Relaxed structures: CuZr2

Hydrostatic pressure was applied to CuZr2. The atoms and the lattice relaxed at each pressure.

CuZr2 (C2/m), relaxed in r2SCAN:
{"group": "C2/m", "cell": {"a": 10.628, "b": 3.264, "c": 8.143, "beta": 124.14}, "sites": [["Cu", "4i", 0.1338, 0.5, 0.6505], ["Zr", "4i", 0.0745, 0, 0.341], ["Zr", "4i", 0.1595, 0.5, 0.0606]]}

CuZr2 (C2/m), relaxed in HSE06:
{"group": "C2/m", "cell": {"a": 10.705, "b": 3.244, "c": 8.213, "beta": 124.31}, "sites": [["Cu", "4i", 0.1346, 0.5, 0.6494], ["Zr", "4i", 0.0711, 0, 0.335], ["Zr", "4i", 0.1586, 0.5, 0.0598]]}

CuZr2 (C2/m), at 2.5 GPa, relaxed in r2SCAN:
{"group": "C2/m", "cell": {"a": 10.528, "b": 3.234, "c": 8.099, "beta": 124.0}, "sites": [["Cu", "4i", 0.1343, 0.5, 0.6504], ["Zr", "4i", 0.0751, 0, 0.341], ["Zr", "4i", 0.1591, 0.5, 0.0597]]}

CuZr2 (C2/m), at 2.5 GPa, relaxed in PBEsol:
{"group": "C2/m", "cell": {"a": 10.388, "b": 3.173, "c": 8.052, "beta": 123.7}, "sites": [["Cu", "4i", 0.1349, 0.5, 0.6504], ["Zr", "4i", 0.0767, 0, 0.3406], ["Zr", "4i", 0.158, 0.5, 0.0566]]}

CuZr2 (C2/m), at 2.5 GPa, relaxed in HSE06:
{"group": "C2/m", "cell": {"a": 10.599, "b": 3.217, "c": 8.163, "beta": 124.17}, "sites": [["Cu", "4i", 0.1351, 0.5, 0.6493], ["Zr", "4i", 0.0719, 0, 0.3355], ["Zr", "4i", 0.1583, 0.5, 0.0591]]}

CuZr2 (C2/m), at 5 GPa, relaxed in r2SCAN:
{"group": "C2/m", "cell": {"a": 10.441, "b": 3.206, "c": 8.059, "beta": 123.88}, "sites": [["Cu", "4i", 0.1347, 0.5, 0.6504], ["Zr", "4i", 0.0757, 0, 0.341], ["Zr", "4i", 0.1587, 0.5, 0.0588]]}

CuZr2 (C2/m), at 5 GPa, relaxed in PBEsol:
{"group": "C2/m", "cell": {"a": 10.317, "b": 3.142, "c": 8.016, "beta": 123.61}, "sites": [["Cu", "4i", 0.135, 0.5, 0.6505], ["Zr", "4i", 0.0778, 0, 0.341], ["Zr", "4i", 0.1576, 0.5, 0.0556]]}

CuZr2 (C2/m), at 5 GPa, relaxed in HSE06:
{"group": "C2/m", "cell": {"a": 10.502, "b": 3.19, "c": 8.122, "beta": 124.04}, "sites": [["Cu", "4i", 0.1355, 0.5, 0.6493], ["Zr", "4i", 0.0727, 0, 0.336], ["Zr", "4i", 0.158, 0.5, 0.0585]]}

CuZr2 (C2/m), at 7.5 GPa, relaxed in r2SCAN:
{"group": "C2/m", "cell": {"a": 10.363, "b": 3.179, "c": 8.022, "beta": 123.78}, "sites": [["Cu", "4i", 0.135, 0.5, 0.6504], ["Zr", "4i", 0.0763, 0, 0.341], ["Zr", "4i", 0.1583, 0.5, 0.058]]}

CuZr2 (C2/m), at 7.5 GPa, relaxed in PBEsol:
{"group": "C2/m", "cell": {"a": 10.253, "b": 3.11, "c": 7.985, "beta": 123.5}, "sites": [["Cu", "4i", 0.135, 0.5, 0.6508], ["Zr", "4i", 0.079, 0, 0.3416], ["Zr", "4i", 0.1571, 0.5, 0.0546]]}

CuZr2 (C2/m), at 7.5 GPa, relaxed in HSE06:
{"group": "C2/m", "cell": {"a": 10.418, "b": 3.165, "c": 8.081, "beta": 123.92}, "sites": [["Cu", "4i", 0.1358, 0.5, 0.6493], ["Zr", "4i", 0.0733, 0, 0.3364], ["Zr", "4i", 0.1577, 0.5, 0.0578]]}
